Relaxed structures: HfNi2Si2

In HfNi2Si2, one Hf atom in 9 was replaced by Ta or W. All runs used one cell of 45 atoms, in which the atoms and the lattice relaxed.

HfNi2Si2 (I4/mmm), relaxed in r2SCAN+SOC (our DFT code):
{"group": "I4/mmm", "cell": {"a": 3.726, "c": 9.606}, "sites": [["Hf", "2a", 0, 0, 0], ["Ni", "4d", 0, 0.5, 0.25], ["Si", "4e", 0, 0, 0.3802]]}

HfNi2Si2 (I4/mmm), relaxed in HSE12s (our DFT code):
{"group": "I4/mmm", "cell": {"a": 3.743, "c": 9.479}, "sites": [["Hf", "2a", 0, 0, 0], ["Ni", "4d", 0, 0.5, 0.25], ["Si", "4e", 0, 0, 0.3782]]}

HfNi2Si2 (I4/mmm), relaxed in HSE06 (our DFT code):
{"group": "I4/mmm", "cell": {"a": 3.744, "c": 9.53}, "sites": [["Hf", "2a", 0, 0, 0], ["Ni", "4d", 0, 0.5, 0.25], ["Si", "4e", 0, 0, 0.379]]}

Ta substituting for Hf in HfNi2Si2 (I4/mmm), 1 in 9, relaxed in r2SCAN (our DFT code):
{"group": "I4/mmm", "cell": {"a": 11.129, "c": 9.638}, "sites": [["Hf", "8h", 0.1681, 0.1681, 0.5], ["Hf", "8i", 0, 0.333, 0], ["Ni", "4d", 0, 0.5, 0.25], ["Ni", "16k", 0.1672, 0.3328, 0.25], ["Ni", "16n", 0, 0.166, 0.2505], ["Si", "4e", 0, 0, 0.3815], ["Si", "16m", 0.165, 0.165, 0.1191], ["Si", "16n", 0, 0.3332, 0.3805], ["Ta", "2a", 0, 0, 0]]}

Ta substituting for Hf in HfNi2Si2 (I4/mmm), 1 in 9, relaxed in PBEsol (our DFT code):
{"group": "I4/mmm", "cell": {"a": 11.096, "c": 9.623}, "sites": [["Hf", "8h", 0.168, 0.168, 0.5], ["Hf", "8i", 0, 0.333, 0], ["Ni", "4d", 0, 0.5, 0.25], ["Ni", "16k", 0.1672, 0.3328, 0.25], ["Ni", "16n", 0, 0.1661, 0.2505], ["Si", "4e", 0, 0, 0.3816], ["Si", "16m", 0.1651, 0.1651, 0.119], ["Si", "16n", 0, 0.3332, 0.3806], ["Ta", "2a", 0, 0, 0]]}

Ta substituting for Hf in HfNi2Si2 (I4/mmm), 1 in 9, relaxed in optPBE-vdW (VASP):
{"group": "I4/mmm", "cell": {"a": 11.267, "c": 9.715}, "sites": [["Hf", "8h", 0.1682, 0.1682, 0.5], ["Hf", "8i", 0, 0.3329, 0], ["Ni", "4d", 0, 0.5, 0.25], ["Ni", "16k", 0.1672, 0.3328, 0.25], ["Ni", "16n", 0, 0.1661, 0.2507], ["Si", "4e", 0, 0, 0.382], ["Si", "16m", 0.1651, 0.1651, 0.1186], ["Si", "16n", 0, 0.3332, 0.3811], ["Ta", "2a", 0, 0, 0]]}

Ta substituting for Hf in HfNi2Si2 (I4/mmm), 1 in 9, relaxed in r2SCAN+SOC (our DFT code):
{"group": "I4/mmm", "cell": {"a": 11.127, "c": 9.636}, "sites": [["Hf", "8h", 0.1681, 0.1681, 0.5], ["Hf", "8i", 0, 0.3329, 0], ["Ni", "4d", 0, 0.5, 0.25], ["Ni", "16k", 0.1672, 0.3328, 0.25], ["Ni", "16n", 0, 0.166, 0.2505], ["Si", "4e", 0, 0, 0.3815], ["Si", "16m", 0.1651, 0.1651, 0.1191], ["Si", "16n", 0, 0.3332, 0.3805], ["Ta", "2a", 0, 0, 0]]}

Ta substituting for Hf in HfNi2Si2 (I4/mmm), 1 in 9, relaxed in HSE06 (our DFT code):
{"group": "I4/mmm", "cell": {"a": 11.179, "c": 9.558}, "sites": [["Hf", "8h", 0.1683, 0.1683, 0.5], ["Hf", "8i", 0, 0.333, 0], ["Ni", "4d", 0, 0.5, 0.25], ["Ni", "16k", 0.1672, 0.3328, 0.25], ["Ni", "16n", 0, 0.1661, 0.2504], ["Si", "4e", 0, 0, 0.3801], ["Si", "16m", 0.1649, 0.1649, 0.1205], ["Si", "16n", 0, 0.3331, 0.3791], ["Ta", "2a", 0, 0, 0]]}

W substituting for Hf in HfNi2Si2 (I4/mmm), 1 in 9, relaxed in r2SCAN (our DFT code):
{"group": "I4/mmm", "cell": {"a": 11.087, "c": 9.672}, "sites": [["Hf", "8h", 0.169, 0.169, 0.5], ["Hf", "8i", 0, 0.3325, 0], ["Ni", "4d", 0, 0.5, 0.25], ["Ni", "16k", 0.1676, 0.3324, 0.25], ["Ni", "16n", 0, 0.166, 0.2512], ["Si", "4e", 0, 0, 0.3825], ["Si", "16m", 0.1638, 0.1638, 0.1187], ["Si", "16n", 0, 0.3333, 0.3808], ["W", "2a", 0, 0, 0]]}

W substituting for Hf in HfNi2Si2 (I4/mmm), 1 in 9, relaxed in PBEsol (our DFT code):
{"group": "I4/mmm", "cell": {"a": 11.052, "c": 9.66}, "sites": [["Hf", "8h", 0.1689, 0.1689, 0.5], ["Hf", "8i", 0, 0.3325, 0], ["Ni", "4d", 0, 0.5, 0.25], ["Ni", "16k", 0.1675, 0.3325, 0.25], ["Ni", "16n", 0, 0.166, 0.2511], ["Si", "4e", 0, 0, 0.3826], ["Si", "16m", 0.164, 0.164, 0.1185], ["Si", "16n", 0, 0.3333, 0.381], ["W", "2a", 0, 0, 0]]}

W substituting for Hf in HfNi2Si2 (I4/mmm), 1 in 9, relaxed in optPBE-vdW (VASP):
{"group": "I4/mmm", "cell": {"a": 11.227, "c": 9.749}, "sites": [["Hf", "8h", 0.1691, 0.1691, 0.5], ["Hf", "8i", 0, 0.3324, 0], ["Ni", "4d", 0, 0.5, 0.25], ["Ni", "16k", 0.1675, 0.3325, 0.25], ["Ni", "16n", 0, 0.1661, 0.2515], ["Si", "4e", 0, 0, 0.383], ["Si", "16m", 0.1639, 0.1639, 0.1182], ["Si", "16n", 0, 0.3334, 0.3814], ["W", "2a", 0, 0, 0]]}

W substituting for Hf in HfNi2Si2 (I4/mmm), 1 in 9, relaxed in r2SCAN+SOC (our DFT code):
{"group": "I4/mmm", "cell": {"a": 11.087, "c": 9.667}, "sites": [["Hf", "8h", 0.169, 0.169, 0.5], ["Hf", "8i", 0, 0.3326, 0], ["Ni", "4d", 0, 0.5, 0.25], ["Ni", "16k", 0.1675, 0.3325, 0.25], ["Ni", "16n", 0, 0.166, 0.2511], ["Si", "4e", 0, 0, 0.3825], ["Si", "16m", 0.1639, 0.1639, 0.1187], ["Si", "16n", 0, 0.3333, 0.3808], ["W", "2a", 0, 0, 0]]}

W substituting for Hf in HfNi2Si2 (I4/mmm), 1 in 9, relaxed in HSE12s (our DFT code):
{"group": "I4/mmm", "cell": {"a": 11.134, "c": 9.532}, "sites": [["Hf", "8h", 0.1694, 0.1694, 0.5], ["Hf", "8i", 0, 0.3328, 0], ["Ni", "4d", 0, 0.5, 0.25], ["Ni", "16k", 0.1676, 0.3324, 0.25], ["Ni", "16n", 0, 0.1661, 0.2507], ["Si", "4e", 0, 0, 0.3801], ["Si", "16m", 0.1634, 0.1634, 0.1208], ["Si", "16n", 0, 0.333, 0.3786], ["W", "2a", 0, 0, 0]]}

W substituting for Hf in HfNi2Si2 (I4/mmm), 1 in 9, relaxed in HSE06 (our DFT code):
{"group": "I4/mmm", "cell": {"a": 11.14, "c": 9.584}, "sites": [["Hf", "8h", 0.1695, 0.1695, 0.5], ["Hf", "8i", 0, 0.3329, 0], ["Ni", "4d", 0, 0.5, 0.25], ["Ni", "16k", 0.1676, 0.3324, 0.25], ["Ni", "16n", 0, 0.1661, 0.251], ["Si", "4e", 0, 0, 0.3809], ["Si", "16m", 0.1635, 0.1635, 0.1201], ["Si", "16n", 0, 0.3331, 0.3793], ["W", "2a", 0, 0, 0]]}
